Relaxed structures: BaSi6N8O

Hydrostatic pressure was applied to BaSi6N8O. The atoms and the lattice relaxed at each pressure.

BaSi6N8O (Imm2), relaxed in r2SCAN+SOC (our DFT code):
{"group": "Imm2", "cell": {"a": 8.12, "b": 9.716, "c": 4.84}, "sites": [["Ba", "2a", 0, 0, 0.9907], ["N", "4c", 0.2281, 0, 0.5549], ["N", "4d", 0, 0.3121, 0.1795], ["N", "8e", 0.1747, 0.2776, 0.6869], ["O", "2b", 0, 0.5, 0.6116], ["Si", "4d", 0, 0.3389, 0.5291], ["Si", "8e", 0.1959, 0.3406, 0.0253]]}

BaSi6N8O (Imm2), relaxed in LDA (SIESTA):
{"group": "Imm2", "cell": {"a": 8.051, "b": 9.69, "c": 4.8}, "sites": [["Ba", "2a", 0, 0, 0.0015], ["N", "4c", 0.2206, 0, 0.5581], ["N", "4d", 0, 0.3149, 0.1761], ["N", "8e", 0.1768, 0.2799, 0.6831], ["O", "2b", 0, 0.5, 0.6284], ["Si", "4d", 0, 0.3402, 0.5274], ["Si", "8e", 0.1975, 0.3423, 0.0233]]}

BaSi6N8O (Imm2), at 3 GPa, relaxed in r2SCAN (our DFT code):
{"group": "Imm2", "cell": {"a": 8.065, "b": 9.679, "c": 4.812}, "sites": [["Ba", "2a", 0, 0, 0.9989], ["N", "4c", 0.2246, 0, 0.5549], ["N", "4d", 0, 0.3137, 0.178], ["N", "8e", 0.1756, 0.2785, 0.6855], ["O", "2b", 0, 0.5, 0.6165], ["Si", "4d", 0, 0.3394, 0.5286], ["Si", "8e", 0.1967, 0.3413, 0.0245]]}

BaSi6N8O (Imm2), at 3 GPa, relaxed in PBEsol (our DFT code):
{"group": "Imm2", "cell": {"a": 8.072, "b": 9.693, "c": 4.809}, "sites": [["Ba", "2a", 0, 0, 0.9959], ["N", "4c", 0.221, 0, 0.5575], ["N", "4d", 0, 0.3147, 0.1765], ["N", "8e", 0.1763, 0.2791, 0.6843], ["O", "2b", 0, 0.5, 0.6249], ["Si", "4d", 0, 0.3398, 0.5283], ["Si", "8e", 0.1973, 0.342, 0.0239]]}

BaSi6N8O (Imm2), at 3 GPa, relaxed in r2SCAN+SOC (our DFT code):
{"group": "Imm2", "cell": {"a": 8.065, "b": 9.679, "c": 4.812}, "sites": [["Ba", "2a", 0, 0, 0.9983], ["N", "4c", 0.2247, 0, 0.5548], ["N", "4d", 0, 0.3137, 0.1781], ["N", "8e", 0.1755, 0.2784, 0.6856], ["O", "2b", 0, 0.5, 0.6163], ["Si", "4d", 0, 0.3393, 0.5286], ["Si", "8e", 0.1967, 0.3412, 0.0245]]}

BaSi6N8O (Imm2), at 6 GPa, relaxed in r2SCAN (our DFT code):
{"group": "Imm2", "cell": {"a": 8.013, "b": 9.643, "c": 4.786}, "sites": [["Ba", "2a", 0, 0, 0.005], ["N", "4c", 0.2213, 0, 0.555], ["N", "4d", 0, 0.3153, 0.1768], ["N", "8e", 0.1764, 0.2792, 0.6843], ["O", "2b", 0, 0.5, 0.6213], ["Si", "4d", 0, 0.3398, 0.5282], ["Si", "8e", 0.1975, 0.3419, 0.0238]]}

BaSi6N8O (Imm2), at 6 GPa, relaxed in PBEsol (our DFT code):
{"group": "Imm2", "cell": {"a": 8.012, "b": 9.656, "c": 4.78}, "sites": [["Ba", "2a", 0, 0, 0.0051], ["N", "4c", 0.2167, 0, 0.5576], ["N", "4d", 0, 0.3169, 0.1749], ["N", "8e", 0.1776, 0.2803, 0.6824], ["O", "2b", 0, 0.5, 0.6315], ["Si", "4d", 0, 0.3405, 0.5278], ["Si", "8e", 0.1983, 0.3428, 0.0229]]}

BaSi6N8O (Imm2), at 6 GPa, relaxed in r2SCAN+SOC (our DFT code):
{"group": "Imm2", "cell": {"a": 8.013, "b": 9.643, "c": 4.786}, "sites": [["Ba", "2a", 0, 0, 0.0051], ["N", "4c", 0.2213, 0, 0.555], ["N", "4d", 0, 0.3153, 0.1768], ["N", "8e", 0.1764, 0.2793, 0.6843], ["O", "2b", 0, 0.5, 0.6213], ["Si", "4d", 0, 0.3398, 0.5282], ["Si", "8e", 0.1975, 0.3419, 0.0238]]}

BaSi6N8O (Imm2), at 9 GPa, relaxed in r2SCAN (our DFT code):
{"group": "Imm2", "cell": {"a": 7.964, "b": 9.608, "c": 4.761}, "sites": [["Ba", "2a", 0, 0, 0.0109], ["N", "4c", 0.2179, 0, 0.5553], ["N", "4d", 0, 0.317, 0.1755], ["N", "8e", 0.1774, 0.2801, 0.6829], ["O", "2b", 0, 0.5, 0.6265], ["Si", "4d", 0, 0.3403, 0.5278], ["Si", "8e", 0.1982, 0.3425, 0.023]]}

BaSi6N8O (Imm2), at 9 GPa, relaxed in PBEsol (our DFT code):
{"group": "Imm2", "cell": {"a": 7.957, "b": 9.618, "c": 4.753}, "sites": [["Ba", "2a", 0, 0, 0.0128], ["N", "4c", 0.2128, 0, 0.5579], ["N", "4d", 0, 0.319, 0.1735], ["N", "8e", 0.1789, 0.2815, 0.6805], ["O", "2b", 0, 0.5, 0.6381], ["Si", "4d", 0, 0.3412, 0.5274], ["Si", "8e", 0.1992, 0.3437, 0.022]]}

BaSi6N8O (Imm2), at 9 GPa, relaxed in r2SCAN+SOC (our DFT code):
{"group": "Imm2", "cell": {"a": 7.964, "b": 9.607, "c": 4.761}, "sites": [["Ba", "2a", 0, 0, 0.0107], ["N", "4c", 0.218, 0, 0.5552], ["N", "4d", 0, 0.317, 0.1756], ["N", "8e", 0.1773, 0.2801, 0.683], ["O", "2b", 0, 0.5, 0.6264], ["Si", "4d", 0, 0.3403, 0.5278], ["Si", "8e", 0.1982, 0.3425, 0.023]]}

BaSi6N8O (Imm2), at 9 GPa, relaxed in LDA (SIESTA):
{"group": "Imm2", "cell": {"a": 7.886, "b": 9.568, "c": 4.72}, "sites": [["Ba", "2a", 0, 0, 0.0209], ["N", "4c", 0.2094, 0, 0.5599], ["N", "4d", 0, 0.3207, 0.172], ["N", "8e", 0.1805, 0.2835, 0.6776], ["O", "2b", 0, 0.5, 0.6478], ["Si", "4d", 0, 0.3423, 0.5261], ["Si", "8e", 0.2001, 0.3445, 0.0208]]}
